Relaxed structures: SiGe5O12

Hydrostatic pressure was applied to SiGe5O12. The atoms and the lattice relaxed at each pressure.

SiGe5O12 (Cm), unstable to distortion according to a learned potential, relaxed in PBEsol (VASP):
{"group": "Cm", "cell": {"a": 12.3, "b": 9.434, "c": 4.915, "beta": 113.06}, "sites": [["Ge", "2a", 0.1657, 0, 0.4385], ["Ge", "2a", 0.1677, 0.5, 0.8947], ["Ge", "2a", 0.3357, 0.5, 0.5598], ["Ge", "4b", 0.499, 0.2484, 0.0077], ["O", "2a", 0.1939, 0.5, 0.567], ["O", "2a", 0.2052, 0, 0.821], ["O", "2a", 0.3002, 0, 0.3949], ["O", "2a", 0.3097, 0.5, 0.1809], ["O", "4b", 0.0819, 0.1531, 0.3185], ["O", "4b", 0.0921, 0.3437, 0.8806], ["O", "4b", 0.4089, 0.1418, 0.117], ["O", "4b", 0.4126, 0.3447, 0.6967], ["Si", "2a", 0.3329, 0, 0.1022]]}

SiGe5O12 (Cm), at 1.5 GPa, relaxed in r2SCAN (VASP):
{"group": "Cm", "cell": {"a": 12.043, "b": 9.355, "c": 4.765, "beta": 113.13}, "sites": [["Ge", "2a", 0.1656, 0.5, 0.8657], ["Ge", "2a", 0.1673, 0, 0.4638], ["Ge", "2a", 0.3349, 0.5, 0.5344], ["Ge", "4b", 0.4988, 0.2481, 0.0071], ["O", "2a", 0.187, 0.5, 0.522], ["O", "2a", 0.2008, 0, 0.8551], ["O", "2a", 0.3089, 0, 0.4413], ["O", "2a", 0.3136, 0.5, 0.1483], ["O", "4b", 0.0848, 0.1537, 0.3257], ["O", "4b", 0.0923, 0.343, 0.8711], ["O", "4b", 0.4086, 0.3434, 0.688], ["O", "4b", 0.409, 0.1419, 0.1276], ["Si", "2a", 0.3348, 0, 0.1304]]}

SiGe5O12 (Cm), at 1.5 GPa, relaxed in PBEsol (VASP):
{"group": "Cm", "cell": {"a": 12.098, "b": 9.373, "c": 4.768, "beta": 112.92}, "sites": [["Ge", "2a", 0.166, 0.5, 0.8724], ["Ge", "2a", 0.1665, 0, 0.4586], ["Ge", "2a", 0.3355, 0.5, 0.5403], ["Ge", "4b", 0.499, 0.2485, 0.007], ["O", "2a", 0.188, 0.5, 0.5281], ["O", "2a", 0.2002, 0, 0.8507], ["O", "2a", 0.3078, 0, 0.4369], ["O", "2a", 0.3136, 0.5, 0.1527], ["O", "4b", 0.0837, 0.1542, 0.3279], ["O", "4b", 0.0927, 0.342, 0.8705], ["O", "4b", 0.4088, 0.1427, 0.1266], ["O", "4b", 0.4098, 0.3428, 0.6858], ["Si", "2a", 0.3343, 0, 0.1249]]}

SiGe5O12 (Cm), at 3 GPa, relaxed in r2SCAN (VASP):
{"group": "Cm", "cell": {"a": 11.895, "b": 9.303, "c": 4.694, "beta": 113.08}, "sites": [["Ge", "2a", 0.1652, 0.5, 0.8539], ["Ge", "2a", 0.1674, 0, 0.4752], ["Ge", "2a", 0.335, 0.5, 0.5232], ["Ge", "4b", 0.4987, 0.2482, 0.0065], ["O", "2a", 0.1838, 0.5, 0.5015], ["O", "2a", 0.1976, 0, 0.8706], ["O", "2a", 0.3127, 0, 0.4631], ["O", "2a", 0.3165, 0.5, 0.1338], ["O", "4b", 0.0856, 0.1546, 0.3313], ["O", "4b", 0.0936, 0.3417, 0.8671], ["O", "4b", 0.407, 0.342, 0.6811], ["O", "4b", 0.4084, 0.1427, 0.1321], ["Si", "2a", 0.3351, 0, 0.1424]]}

SiGe5O12 (Cm), at 3 GPa, relaxed in PBEsol (VASP):
{"group": "Cm", "cell": {"a": 11.938, "b": 9.323, "c": 4.678, "beta": 112.91}, "sites": [["Ge", "2a", 0.1651, 0.5, 0.8578], ["Ge", "2a", 0.1668, 0, 0.4717], ["Ge", "2a", 0.3355, 0.5, 0.5276], ["Ge", "4b", 0.499, 0.2483, 0.0065], ["O", "2a", 0.1842, 0.5, 0.5029], ["O", "2a", 0.1969, 0, 0.8697], ["O", "2a", 0.3125, 0, 0.4638], ["O", "2a", 0.3166, 0.5, 0.1348], ["O", "4b", 0.085, 0.1552, 0.3344], ["O", "4b", 0.0936, 0.3406, 0.8642], ["O", "4b", 0.4076, 0.3411, 0.6778], ["O", "4b", 0.4085, 0.1435, 0.1331], ["Si", "2a", 0.335, 0, 0.1398]]}

SiGe5O12 (Cm), at 4.5 GPa, relaxed in r2SCAN (VASP):
{"group": "Cm", "cell": {"a": 11.753, "b": 9.255, "c": 4.644, "beta": 113.11}, "sites": [["Ge", "2a", 0.165, 0.5, 0.8444], ["Ge", "2a", 0.1674, 0, 0.4846], ["Ge", "2a", 0.3352, 0.5, 0.514], ["Ge", "4b", 0.4988, 0.2482, 0.0061], ["O", "2a", 0.1812, 0.5, 0.4852], ["O", "2a", 0.1946, 0, 0.8824], ["O", "2a", 0.3157, 0, 0.4799], ["O", "2a", 0.3191, 0.5, 0.1228], ["O", "4b", 0.0862, 0.1555, 0.3361], ["O", "4b", 0.0952, 0.3403, 0.8648], ["O", "4b", 0.4055, 0.3406, 0.6753], ["O", "4b", 0.4077, 0.1434, 0.1352], ["Si", "2a", 0.3351, 0, 0.1518]]}

SiGe5O12 (Cm), at 4.5 GPa, relaxed in PBEsol (VASP):
{"group": "Cm", "cell": {"a": 11.787, "b": 9.275, "c": 4.619, "beta": 112.97}, "sites": [["Ge", "2a", 0.1646, 0.5, 0.8468], ["Ge", "2a", 0.167, 0, 0.4819], ["Ge", "2a", 0.3356, 0.5, 0.5174], ["Ge", "4b", 0.499, 0.2484, 0.0059], ["O", "2a", 0.1811, 0.5, 0.4842], ["O", "2a", 0.1939, 0, 0.8832], ["O", "2a", 0.3161, 0, 0.4834], ["O", "2a", 0.3193, 0.5, 0.122], ["O", "4b", 0.0859, 0.1562, 0.3396], ["O", "4b", 0.0951, 0.3392, 0.8609], ["O", "4b", 0.4057, 0.3395, 0.6713], ["O", "4b", 0.408, 0.1442, 0.1375], ["Si", "2a", 0.3353, 0, 0.1507]]}

SiGe5O12 (Cm), at 6 GPa, relaxed in r2SCAN (VASP):
{"group": "Cm", "cell": {"a": 11.62, "b": 9.209, "c": 4.61, "beta": 113.24}, "sites": [["Ge", "2a", 0.1648, 0.5, 0.8361], ["Ge", "2a", 0.1676, 0, 0.4928], ["Ge", "2a", 0.3352, 0.5, 0.5061], ["Ge", "4b", 0.4988, 0.2483, 0.0056], ["O", "2a", 0.1786, 0.5, 0.4716], ["O", "2a", 0.1919, 0, 0.8917], ["O", "2a", 0.3185, 0, 0.4938], ["O", "2a", 0.3216, 0.5, 0.1143], ["O", "4b", 0.0871, 0.1564, 0.3402], ["O", "4b", 0.0968, 0.339, 0.8632], ["O", "4b", 0.4038, 0.3392, 0.6703], ["O", "4b", 0.4069, 0.1441, 0.1377], ["Si", "2a", 0.3351, 0, 0.1597]]}

SiGe5O12 (Cm), at 6 GPa, relaxed in PBEsol (VASP):
{"group": "Cm", "cell": {"a": 11.642, "b": 9.229, "c": 4.581, "beta": 113.1}, "sites": [["Ge", "2a", 0.1644, 0.5, 0.8377], ["Ge", "2a", 0.1672, 0, 0.4906], ["Ge", "2a", 0.3356, 0.5, 0.5087], ["Ge", "4b", 0.499, 0.2484, 0.0053], ["O", "2a", 0.1783, 0.5, 0.4691], ["O", "2a", 0.191, 0, 0.8934], ["O", "2a", 0.3192, 0, 0.4987], ["O", "2a", 0.3219, 0.5, 0.1125], ["O", "4b", 0.0868, 0.1572, 0.344], ["O", "4b", 0.0969, 0.3377, 0.8594], ["O", "4b", 0.4037, 0.3379, 0.6658], ["O", "4b", 0.4072, 0.145, 0.1405], ["Si", "2a", 0.3353, 0, 0.1594]]}
